Fe2Ni5Pd5 (Pmma)

Fe2Ni5Pd5 was modelled from FeNi5 (Cmmm) by making a 2 + 2 superlattice of Ni and Pd (100) planes.

Method
The geometry is from r2SCAN (VASP, 450 eV cutoff) under symmetry constraints. Values from PBEsol (VASP) and the machine-learned potential PET-OMat-S follow a separate relaxation.

Computing times, on virtual CPUs of a shared AMD EPYC server
Method | k-points | One run
r2SCAN (VASP) | 9×5×3 | 13 min on 16 CPUs
PBEsol (VASP) | 9×5×3 | 4.5 min on 16 CPUs
PET-OMat-S | n/a | under 1 s on 1 CPU
One run is the wall time to compute the 24-atom cell from scratch, at fixed geometry with those k-points, plus any analysis of its bands, orbitals and charges, which differs between methods.

The spins were started parallel, and another order may lie lower. The k-mesh alone can make changes of about 3% in the density of states, so its trend here is hardly resolved.

Structure
The crystal is orthorhombic (Pmma). Its primitive cell in extended XYZ format, in Å:
24
Lattice="0 3.7605 0 0 0 7.2809 11.1771 0 0" pbc="T T T"
Fe 0 0 7.168
Fe 5.589 0 1.933
Fe 0 0 3.744
Fe 5.589 0 5.357
Pd 5.589 1.88 7.164
Pd 0 1.88 1.938
Pd 7.454 0 7.162
Pd 1.865 0 1.939
Pd 3.723 0 7.162
Pd 9.312 0 1.939
Pd 9.39 1.88 7.148
Pd 3.801 1.88 1.953
Pd 1.788 1.88 7.148
Pd 7.376 1.88 1.953
Ni 5.589 1.88 3.776
Ni 0 1.88 5.325
Ni 7.383 0 3.761
Ni 1.794 0 5.34
Ni 3.794 0 3.761
Ni 9.383 0 5.34
Ni 9.281 1.88 3.748
Ni 3.693 1.88 5.353
Ni 1.896 1.88 3.748
Ni 7.484 1.88 5.353

Properties
Property | r2SCAN | PBEsol | PET-OMat-S
Formation energy (eV/atom) | −0.078 | −0.035 | −0.051
Spin moment per atom (μB) | 0.98 | 0.89 | n/a
Volume per atom (Å³) | 12.75 | 12.41 | 12.96
Bulk modulus (GPa) | n/a | n/a | 145

It has no band gap in r2SCAN, and the states at the Fermi level are mainly Ni d and Pd d.

Stability
At 0 K, PET-OMat-S finds no imaginary vibration in a supercell of 48 atoms.